Relaxed structures: GaAlAs2

One point defect at a time was put into GaAlAs2: Ga vacancy (site 2 of 3); As vacancy (site 6 of 6). The perfect cell has 36 atoms. Its lattice was held, and the atoms relaxed.

A neutral Ga vacancy (site 2 of 3) in GaAlAs2 (Cm), 36-atom cell, spin-polarized, relaxed in r2SCAN (VASP):
35
Lattice="-2.6014 0 9.1964 -7.4431 -6.0024 0.009 7.4431 -6.0024 -0.009" pbc="T T T"
Al 3.945 -8.003 0.529
Al -3.457 -6.003 0.517
Al 3.986 -4.001 0.508
Al 0.518 -2.001 1.035
Al 0.55 -9.98 1.061
Al 0.55 -6.027 1.061
As 1.814 -8.003 1.746
As -5.64 -6.006 1.66
As 1.803 -3.998 1.651
As -1.653 -10.006 2.175
As -1.653 -6 2.175
As -1.657 -2.001 2.18
Ga -1.793 -8.003 3.607
Ga 5.55 -6.001 3.599
Ga -1.893 -4.003 3.608
Ga -5.297 -5.963 4.096
Ga 2.146 -4.041 4.087
As -4.007 -8.003 4.73
As 3.353 -6.092 4.697
As -4.09 -3.912 4.706
As 0.084 -8.003 5.169
As -7.483 -6.004 5.244
As -0.04 -4 5.235
Al -0.2 -9.966 6.601
Al -0.2 -6.04 6.601
Al -0.229 -2.001 6.639
Ga 3.747 -6.013 7.117
Ga -3.696 -3.991 7.126
Ga -3.684 -8.003 7.159
As -2.388 -9.992 7.781
As -2.388 -6.014 7.781
As -2.407 -2.001 7.794
As -5.863 -8.003 8.306
As 1.581 -6.004 8.302
As -5.862 -3.999 8.311

A neutral Ga vacancy (site 2 of 3) in GaAlAs2 (Cm), 36-atom cell, spin-polarized, relaxed in PBEsol (VASP) (doubtful):
35
Lattice="-2.5986 0 9.1945 -7.439 -6.0026 0.0079 7.439 -6.0026 -0.0079" pbc="T T T"
Al 3.926 -8.003 0.538
Al -3.456 -6.001 0.518
Al 3.983 -4.004 0.51
Al 0.519 -2.001 1.035
Al 0.56 -9.956 1.068
Al 0.56 -6.051 1.068
As -5.639 -6 1.668
As 1.8 -4.004 1.66
As 1.844 -8.003 1.869
As -1.653 -9.997 2.191
As -1.653 -6.01 2.191
As -1.657 -2.001 2.182
Ga 5.538 -6.001 3.6
Ga -1.901 -4.004 3.608
Ga -1.763 -8.003 3.66
Ga -5.291 -5.948 4.104
Ga 2.148 -4.056 4.096
As -4.005 -8.003 4.732
As 3.315 -6.163 4.668
As -4.124 -3.842 4.676
As 0.245 -8.003 5.073
As -7.487 -5.988 5.243
As -0.048 -4.016 5.235
Al -0.213 -9.906 6.569
Al -0.213 -6.101 6.569
Al -0.233 -2.001 6.634
Ga 3.735 -6.015 7.1
Ga -3.704 -3.989 7.107
Ga -3.687 -8.003 7.16
As -2.392 -9.993 7.776
As -2.392 -6.014 7.776
As -2.416 -2.001 7.787
As -5.863 -8.003 8.305
As 1.57 -6.01 8.292
As -5.869 -3.994 8.299

A neutral As vacancy (site 6 of 6) in GaAlAs2 (Cm), 36-atom cell, relaxed in r2SCAN (VASP):
35
Lattice="-2.6014 0 9.1964 -7.4431 -6.0024 0.009 7.4431 -6.0024 -0.009" pbc="T T T"
Al 3.945 -7.981 0.482
Al -3.479 -6.002 0.528
Al 3.945 -4.024 0.482
Al 0.538 -9.985 1.013
Al 0.53 -6.002 1.048
Al 0.538 -2.02 1.013
As 1.817 -7.975 1.721
As -5.666 -6.002 1.674
As 1.817 -4.029 1.721
As -1.673 -9.947 2.152
As -1.668 -6.002 2.181
As -1.673 -2.058 2.152
Ga 5.967 -6.002 3.374
Ga -1.855 -7.971 3.635
Ga -1.855 -4.033 3.635
Ga -5.283 -6.002 4.108
Ga 2.264 -7.746 4.208
Ga 2.264 -4.259 4.208
As -4.05 -8.068 4.741
As -4.05 -3.937 4.741
As -0.01 -7.971 5.243
As -0.01 -4.034 5.243
As -7.469 -6.002 5.305
Al -0.255 -9.954 6.651
Al -0.295 -6.002 6.671
Al -0.255 -2.051 6.651
Ga 3.647 -6.002 6.841
Ga -3.695 -8.008 7.163
Ga -3.695 -3.996 7.163
As -2.456 -10.045 7.75
As -2.455 -6.002 7.824
As -2.456 -1.96 7.75
As -5.888 -8.003 8.317
As 1.575 -6.002 8.254
As -5.888 -4.002 8.317

A neutral As vacancy (site 6 of 6) in GaAlAs2 (Cm), 36-atom cell, relaxed in PBEsol (VASP):
35
Lattice="-2.5986 0 9.1945 -7.439 -6.0026 0.0079 7.439 -6.0026 -0.0079" pbc="T T T"
Al 3.94 -7.978 0.475
Al -3.482 -6.003 0.533
Al 3.94 -4.027 0.475
Al 0.532 -9.984 1.012
Al 0.532 -2.021 1.012
Al 0.533 -6.003 1.052
As 1.821 -7.976 1.738
As -5.669 -6.003 1.68
As 1.821 -4.029 1.738
As -1.681 -9.94 2.156
As -1.669 -6.003 2.187
As -1.681 -2.065 2.156
Ga 5.944 -6.003 3.379
Ga -1.848 -7.968 3.643
Ga -1.848 -4.037 3.643
Ga -5.285 -6.003 4.111
Ga 2.295 -7.726 4.218
Ga 2.295 -4.279 4.218
As -4.047 -8.07 4.741
As -4.047 -3.935 4.741
As 0.011 -7.966 5.233
As 0.011 -4.039 5.233
As -7.47 -6.003 5.305
Al -0.258 -9.948 6.649
Al -0.258 -2.058 6.649
Al -0.299 -6.003 6.673
Ga 3.641 -6.003 6.781
Ga -3.695 -8.012 7.163
Ga -3.695 -3.993 7.163
As -2.468 -10.057 7.74
As -2.468 -1.948 7.74
As -2.464 -6.003 7.825
As 1.593 -6.003 8.236
As -5.884 -8.001 8.314
As -5.884 -4.005 8.314
